Relaxed structures: YSc2AlN4

A uniaxial stress strained YSc2AlN4 along [100]. Positive strain is tensile. The atoms and the rest of the lattice relaxed, so that the only stress is the imposed one.

YSc2AlN4 (I-4m2), unstable to distortion according to a learned potential, relaxed in PBE (VASP):
{"group": "I-4m2", "cell": {"a": 4.59, "c": 8.973}, "sites": [["Al", "2d", 0, 0.5, 0.75], ["N", "4e", 0, 0, 0.258], ["N", "4f", 0, 0.5, 0.5116], ["Sc", "2b", 0, 0, 0.5], ["Sc", "2c", 0, 0.5, 0.25], ["Y", "2a", 0, 0, 0]]}

YSc2AlN4 (I-4m2), -0.75% uniaxial strain along [100], relaxed in PBE (VASP):
{"group": "Imm2", "cell": {"a": 4.556, "b": 4.598, "c": 8.99}, "sites": [["Al", "2b", 0, 0.5, 0.2501], ["N", "2a", 0, 0, 0.2579], ["N", "2a", 0, 0, 0.742], ["N", "2b", 0, 0.5, 0.0112], ["N", "2b", 0, 0.5, 0.4881], ["Sc", "2a", 0, 0, 0.5002], ["Sc", "2b", 0, 0.5, 0.7505], ["Y", "2a", 0, 0, 0.0001]]}

YSc2AlN4 (I-4m2), +0.75% uniaxial strain along [100], relaxed in PBE (VASP):
{"group": "Imm2", "cell": {"a": 4.583, "b": 4.625, "c": 8.958}, "sites": [["Al", "2b", 0, 0.5, 0.25], ["N", "2a", 0, 0, 0.258], ["N", "2a", 0, 0, 0.7419], ["N", "2b", 0, 0.5, 0.0114], ["N", "2b", 0, 0.5, 0.4881], ["Sc", "2a", 0, 0, 0.5001], ["Sc", "2b", 0, 0.5, 0.7504], ["Y", "2a", 0, 0, 0]]}

YSc2AlN4 (I-4m2), +1.5% uniaxial strain along [100], relaxed in PBE (VASP):
{"group": "Imm2", "cell": {"a": 4.576, "b": 4.659, "c": 8.943}, "sites": [["Al", "2b", 0, 0.5, 0.2499], ["N", "2a", 0, 0, 0.2581], ["N", "2a", 0, 0, 0.7419], ["N", "2b", 0, 0.5, 0.0113], ["N", "2b", 0, 0.5, 0.4878], ["Sc", "2a", 0, 0, 0.5003], ["Sc", "2b", 0, 0.5, 0.7507], ["Y", "2a", 0, 0, 0]]}

YSc2AlN4 (I-4m2), +1.5% uniaxial strain along [100], other dimensions held, relaxed in PBE (VASP):
{"group": "Imm2", "cell": {"a": 4.59, "b": 4.659, "c": 8.973}, "sites": [["Al", "2b", 0, 0.5, 0.2499], ["N", "2a", 0, 0, 0.2581], ["N", "2a", 0, 0, 0.7419], ["N", "2b", 0, 0.5, 0.0112], ["N", "2b", 0, 0.5, 0.488], ["Sc", "2a", 0, 0, 0.5002], ["Sc", "2b", 0, 0.5, 0.7506], ["Y", "2a", 0, 0, 0]]}
